Relaxed structures: Co

Films of Co with (001) faces were cut to different thicknesses. Each has the bulk's composition, and bare surfaces. The in-plane lattice was held at the bulk's, and all atoms relaxed.

The (001) surface of Co (Fm-3m), 7.0 Å film, spin-polarized, relaxed in PBE (Quantum ESPRESSO):
4
Lattice="2.4867 0 0 0 2.4867 0 0 0 18.2713" pbc="T T F"
Co 1.243 1.243 6.544
Co 0 0 8.234
Co 1.243 1.243 10.037
Co 0 0 11.728
